Computed properties of La9Ga4 (I4/m)

The starting structure is a calculated one, made by putting other elements into a structure from the Materials Project or the Crystallography Open Database and relaxing it with the learned potential PET-OMat.

How was it computed?
r2SCAN: meta-GGA DFT (our DFT code), gave the structure
HSE06: hybrid DFT (our DFT code), at the r2SCAN geometry
PBEsol: plane-wave DFT (our DFT code), relaxed for itself

Computing times, on virtual CPUs of a shared AMD EPYC server
Method | k-points | One run
r2SCAN (our DFT code) | 7×7×7 | 2.7 min on 2 CPUs
r2SCAN (VASP) | 7×7×7 | not given
PBEsol (our DFT code) | 7×7×7 | 2.8 min on 1 CPU
r2SCAN+D3(BJ)+SOC (our DFT code) | 7×7×7 | 2.9 min on 6 CPUs
HSE06 (our DFT code) | 7×7×7 | 95 s on 16 CPUs
HSE12s (our DFT code) | 7×7×7 | 2.1 min on 16 CPUs
One run is the wall time to compute the 13-atom cell from scratch, at fixed geometry with those k-points, plus any analysis of its bands, orbitals and charges, which differs between methods.

HSE06 tends to make a metal's bands too wide and its moments too large, so a GGA is often nearer to measurement. The density of states is a broadened average over interpolated bands, and can be 20% or more from the value at the Fermi level itself.

What does the calculation predict?
Property | r2SCAN | HSE06 | PBEsol
Formation energy (eV/atom) | −0.463 | n/a | −0.388
Volume per atom (Å³) | 30.83 | n/a | 28.86
Bulk modulus (GPa) | n/a | n/a | 43
Density of states within 0.4 eV of E_F (states/eV per atom) | 0.94 | 0.74 | 1.08
Shear modulus (GPa) | n/a | n/a | 17

It has no band gap in r2SCAN, and the states at the Fermi level are mainly La d. It has none in HSE06 or HSE12s either.

What is known of its stability?
At 0 K, PBEsol finds no imaginary vibration at the zone centre.

Where are the atoms?
The crystal is tetragonal (I4/m). Its primitive cell in POSCAR format:
La9Ga4
1.0
-6.2084 6.2084 2.5993
6.2084 -6.2084 2.5993
6.2084 6.2084 -2.5993
Ga La
4 9
Direct
0.1104 0.7703 0.8807
0.8896 0.2297 0.1193
0.2297 0.1104 0.3402
0.7703 0.8896 0.6598
0 0 0
0.1002 0.3621 0.4623
0.8998 0.6379 0.5377
0.6379 0.1002 0.7381
0.3621 0.8998 0.2619
0.3103 0.6115 0.9218
0.6897 0.3885 0.0782
0.3885 0.3103 0.6988
0.6115 0.6897 0.3012